Crystal record: InCuTiCl6 (P312)

InCuTiCl6 was modelled from InCdTiCl6 (P312) by replacing Cd by Cu.

Method
GPAW relaxed the cell in PBEsol, with GPAW's PBE PAW data sets, plane waves to 550 eV, Gaussian smearing of 0.02 eV. That geometry also served for the hybrid HSE06 (VASP). A copy was also relaxed with the machine-learned potential SevenNet-l3i5 and r2SCAN (VASP).

Computing times, on virtual CPUs of a shared Intel Xeon server
Method | k-points | One run
PBEsol (GPAW) | 5×5×4 | 2.1 min on 2 CPUs
r2SCAN (VASP) | 5×5×4 | not given
TASK (GPAW) | 5×5×4 | 21 min on 2 CPUs
PBEsol0 (VASP) | 3×3×2 | not given
HSE06 (VASP) | 3×3×2 | not given
SevenNet-l3i5 | n/a | under 1 s on 1 CPU
PBEsol+DMFT (w2dynamics) | 6×6×6 | not given
One run is the wall time to compute the 9-atom cell from scratch, at fixed geometry with those k-points, plus any analysis of its bands, orbitals and charges, which differs between methods. DMFT's k-points and times are for primitive cells, which can have fewer atoms, and one run covers its bands and all the iterations of its loop.

A machine-learned potential finds that this structure, once disturbed, distorts and gains at least 20 meV per atom. A review of the runs doubts the band gap from PBEsol+DMFT (w2dynamics), as the run may have ended in a false, metastable or unconverged electronic or spin state.

Structure
The crystal is trigonal (P312). Its primitive cell in POSCAR format:
InCuTiCl6
1.0
6.3013 0 0
-3.1507 5.4571 0
0 0 6.5137
Cl Ti Cu In
6 1 1 1
Direct
0.3459 0.0455 0.7914
0.9545 0.3003 0.7914
0.6997 0.6541 0.7914
0.9545 0.6541 0.2086
0.6997 0.0455 0.2086
0.3459 0.3003 0.2086
0.6667 0.3333 0
0 0 0
0.3333 0.6667 0.5

Ti has 6 Cl at 2.36 Å; In has 6 Cl at 3.02 Å; Cu has 6 Cl at 2.46 Å.

Properties
Band gap (eV): PBEsol gives 0.16, HSE06 gives 0.96, r2SCAN gives 0.32
Formation energy (eV/atom): PBEsol gives −1.173, SevenNet-l3i5 gives −1.169, r2SCAN gives −1.332
Volume per atom (Å³): PBEsol gives 24.89, SevenNet-l3i5 gives 27.33, r2SCAN gives 26.29
Harmonic-mean hole mass (m_e): r2SCAN gives 1.16
Highest TO phonon at Γ (cm⁻¹): PBEsol gives 294, SevenNet-l3i5 gives 287, r2SCAN gives 299

Dynamical mean-field theory (PBEsol+DMFT in w2dynamics; U = 4.6 eV and J = 0.57 eV on Ti d; a static U of 4 eV on Cl p) describes the paramagnet at 600 K. Such results depend on U and J, and some true Mott insulators stay metals. The paramagnet is a semimetal, or has a gap too narrow to survive at this temperature. It has no large unscreened d moment.

Stability
At 0 K, PBEsol finds it unstable against strain.